Relaxed structures: IrRh2Sn

Films of IrRh2Sn with (100) faces were cut to different thicknesses. Each has the bulk's composition, and bare surfaces. Indices refer to the conventional cell of the ordered crystal (I4/mmm). On the tetragonal axes of the simpler crystal in which Sn and Ir aren't told apart, (100) is of the type {110}. The in-plane lattice was held at the bulk's, and all atoms relaxed.

The (100) surface of IrRh2Sn (I4/mmm), 4.0 Å film, relaxed in PBEsol (Quantum ESPRESSO):
8
Lattice="3.9631 0 0 0 7.6413 0 0 0 14.9821" pbc="T T F"
Sn 1.982 0 5.814
Rh 0 2.375 6.781
Rh 0 5.266 6.781
Ir 1.982 3.821 7.271
Ir 0 0 7.711
Rh 1.982 1.446 8.201
Rh 1.982 6.196 8.201
Sn 0 3.821 9.168

The (100) surface of IrRh2Sn (I4/mmm), 5.9 Å film, relaxed in PBEsol (Quantum ESPRESSO):
12
Lattice="3.9631 0 0 0 7.6413 0 0 0 16.9642" pbc="T T F"
Sn 1.982 0 6.32
Rh 0 1.929 6.634
Rh 0 5.712 6.634
Ir 1.982 3.821 6.689
Ir 0 0 8.482
Rh 1.982 1.786 8.482
Sn 0 3.821 8.482
Rh 1.982 5.855 8.482
Rh 0 1.929 10.331
Ir 1.982 3.821 10.275
Rh 0 5.712 10.331
Sn 1.982 0 10.644

The (100) surface of IrRh2Sn (I4/mmm), 7.9 Å film, relaxed in PBEsol (Quantum ESPRESSO):
16
Lattice="3.9631 0 0 0 7.6413 0 0 0 18.9463" pbc="T T F"
Sn 1.982 0 6.334
Rh 0 1.973 6.629
Ir 1.982 3.821 6.647
Rh 0 5.668 6.629
Ir 0 0 8.425
Rh 1.982 1.874 8.493
Sn 0 3.821 8.536
Rh 1.982 5.767 8.493
Sn 1.982 0 10.41
Rh 0 1.947 10.453
Ir 1.982 3.821 10.521
Rh 0 5.695 10.453
Ir 0 0 12.299
Rh 1.982 1.848 12.318
Rh 1.982 5.794 12.318
Sn 0 3.821 12.612
